Relaxed structures: NaNiSe2

In NaNiSe2, every Se atom was replaced by S or Te. Each began in the structure of NaNiSe2, and the atoms and the lattice relaxed within its symmetry.

NaNiS2 (C2/c), held on the lattice of NaNiSe2, relaxed in PBEsol (VASP):
{"group": "C2/c", "cell": {"a": 6.872, "b": 9.867, "c": 5.289, "beta": 112.83}, "sites": [["Na", "4e", 0, 0.368, 0.25], ["Ni", "4e", 0, 0, 0.75], ["S", "8f", 0.1986, 0.1189, 0.0965]]}
